Relaxed structures: Ta2NbSe2Te4

A uniaxial stress strained Ta2NbSe2Te4 along [001]. Positive strain is tensile. Indices refer to the conventional cell of the ordered crystal (Cm). The atoms and the rest of the lattice relaxed, so that the only stress is the imposed one.

Ta2NbSe2Te4 (Cm), -1.5% uniaxial strain along [001], relaxed in PBE+D3(BJ) (GPAW):
{"group": "Cm", "cell": {"a": 14.149, "b": 3.523, "c": 8.852, "beta": 108.11}, "sites": [["Nb", "2a", 0.3688, 0, 0.7119], ["Se", "2a", 0.1416, 0.5, 0.001], ["Se", "2a", 0.4955, 0.5, 0.6935], ["Ta", "2a", 0.0021, 0, 0.996], ["Ta", "2a", 0.1391, 0.5, 0.282], ["Te", "2a", 0.0024, 0, 0.3211], ["Te", "2a", 0.2024, 0.5, 0.6259], ["Te", "2a", 0.302, 0, 0.3711], ["Te", "2a", 0.346, 0, 0.9976]]}

Ta2NbSe2Te4 (Cm), -0.75% uniaxial strain along [001], relaxed in PBE+D3(BJ) (GPAW):
{"group": "Cm", "cell": {"a": 14.132, "b": 3.524, "c": 8.919, "beta": 108.46}, "sites": [["Nb", "2a", 0.1312, 0.5, 0.2877], ["Se", "2a", 0.0041, 0, 0.3046], ["Se", "2a", 0.358, 0, 0.997], ["Ta", "2a", 0.3607, 0, 0.7181], ["Ta", "2a", 0.498, 0.5, 0.004], ["Te", "2a", 0.1546, 0.5, 0.0044], ["Te", "2a", 0.1973, 0.5, 0.6275], ["Te", "2a", 0.2982, 0, 0.3757], ["Te", "2a", 0.4979, 0.5, 0.6809]]}

Ta2NbSe2Te4 (Cm), +0.75% uniaxial strain along [001], relaxed in PBE+D3(BJ) (GPAW):
{"group": "Cm", "cell": {"a": 14.107, "b": 3.523, "c": 9.054, "beta": 109.19}, "sites": [["Nb", "2a", 0.1313, 0.5, 0.287], ["Se", "2a", 0.0032, 0, 0.3006], ["Se", "2a", 0.3571, 0, 0.9928], ["Ta", "2a", 0.3605, 0, 0.7184], ["Ta", "2a", 0.4981, 0.5, 0.004], ["Te", "2a", 0.1558, 0.5, 0.0085], ["Te", "2a", 0.1961, 0.5, 0.6245], ["Te", "2a", 0.2992, 0, 0.3792], ["Te", "2a", 0.4988, 0.5, 0.6851]]}

Ta2NbSe2Te4 (Cm), +1.5% uniaxial strain along [001], relaxed in PBE+D3(BJ) (GPAW):
{"group": "Cm", "cell": {"a": 14.093, "b": 3.524, "c": 9.122, "beta": 109.57}, "sites": [["Nb", "2a", 0.1313, 0.5, 0.2867], ["Se", "2a", 0.0027, 0, 0.2985], ["Se", "2a", 0.3566, 0, 0.9906], ["Ta", "2a", 0.3603, 0, 0.7185], ["Ta", "2a", 0.4982, 0.5, 0.0039], ["Te", "2a", 0.1565, 0.5, 0.0107], ["Te", "2a", 0.1954, 0.5, 0.623], ["Te", "2a", 0.2997, 0, 0.3808], ["Te", "2a", 0.4993, 0.5, 0.6873]]}

Ta2NbSe2Te4 (Cm), +1.5% uniaxial strain along [001], other dimensions held, relaxed in PBE+D3(BJ) (GPAW):
{"group": "Cm", "cell": {"a": 14.143, "b": 3.523, "c": 9.122, "beta": 109.09}, "sites": [["Nb", "2a", 0.1313, 0.5, 0.2868], ["Se", "2a", 0.003, 0, 0.2987], ["Se", "2a", 0.3573, 0, 0.9912], ["Ta", "2a", 0.3602, 0, 0.7184], ["Ta", "2a", 0.4984, 0.5, 0.0041], ["Te", "2a", 0.1559, 0.5, 0.0098], ["Te", "2a", 0.196, 0.5, 0.6234], ["Te", "2a", 0.2991, 0, 0.3804], ["Te", "2a", 0.4989, 0.5, 0.6871]]}
